Relaxed structures: PbTiO3

In PbTiO3, every Pb atom was replaced by Ca, Sr or Ba. Each began in the structure of PbTiO3, and the atoms and the lattice relaxed within its symmetry.

CaTiO3 (I4/m), relaxed in r2SCAN (VASP):
{"group": "I4/m", "cell": {"a": 12.675, "c": 3.521}, "sites": [["Ca", "8h", 0.1502, 0.1786, 0], ["O", "8h", 0.0039, 0.3803, 0], ["O", "8h", 0.0384, 0.2101, 0.5], ["O", "8h", 0.1597, 0.7244, 0.5], ["Ti", "8h", 0.0318, 0.6645, 0.5]]}

CaTiO3 (I4/m), relaxed in PBEsol (GPAW):
{"group": "I4/m", "cell": {"a": 12.686, "c": 3.499}, "sites": [["Ca", "8h", 0.1497, 0.1823, 0], ["O", "8h", 0.0062, 0.3797, 0], ["O", "8h", 0.0398, 0.2105, 0.5], ["O", "8h", 0.1591, 0.7265, 0.5], ["Ti", "8h", 0.0315, 0.6655, 0.5]]}

SrTiO3 (I4/m), relaxed in r2SCAN (VASP):
{"group": "I4/m", "cell": {"a": 12.297, "c": 3.739}, "sites": [["O", "8h", 0.0259, 0.6094, 0], ["O", "8h", 0.0314, 0.21, 0.5], ["O", "8h", 0.1625, 0.703, 0.5], ["Sr", "8h", 0.1507, 0.8386, 0], ["Ti", "8h", 0.0258, 0.6523, 0.5]]}

BaTiO3 (I4/m), relaxed in r2SCAN (VASP):
{"group": "I4/m", "cell": {"a": 12.598, "c": 3.847}, "sites": [["Ba", "8h", 0.1456, 0.8394, 0], ["O", "8h", 0.0279, 0.6059, 0], ["O", "8h", 0.0289, 0.2221, 0.5], ["O", "8h", 0.1617, 0.6964, 0.5], ["Ti", "8h", 0.028, 0.6448, 0.5]]}

BaTiO3 (I4/m), relaxed in PBEsol (GPAW):
{"group": "I4/m", "cell": {"a": 12.532, "c": 3.832}, "sites": [["Ba", "8h", 0.1444, 0.8385, 0], ["O", "8h", 0.0278, 0.606, 0], ["O", "8h", 0.029, 0.2205, 0.5], ["O", "8h", 0.1616, 0.6958, 0.5], ["Ti", "8h", 0.0268, 0.6452, 0.5]]}

CaTiO3 (I4/m), held on the lattice of PbTiO3, relaxed in r2SCAN (VASP):
{"group": "I4/m", "cell": {"a": 12.469, "c": 3.79}, "sites": [["Ca", "8h", 0.1609, 0.1815, 0], ["O", "8h", 0.0211, 0.6106, 0], ["O", "8h", 0.0571, 0.2276, 0.5], ["O", "8h", 0.152, 0.7221, 0.5], ["Ti", "8h", 0.0234, 0.6526, 0.5]]}

CaTiO3 (I4/m), held on the lattice of PbTiO3, relaxed in PBEsol (GPAW):
{"group": "I4/m", "cell": {"a": 12.381, "c": 3.777}, "sites": [["Ca", "8h", 0.1611, 0.1819, 0], ["O", "8h", 0.0217, 0.6105, 0], ["O", "8h", 0.0579, 0.2267, 0.5], ["O", "8h", 0.1525, 0.7226, 0.5], ["Ti", "8h", 0.0228, 0.6528, 0.5]]}
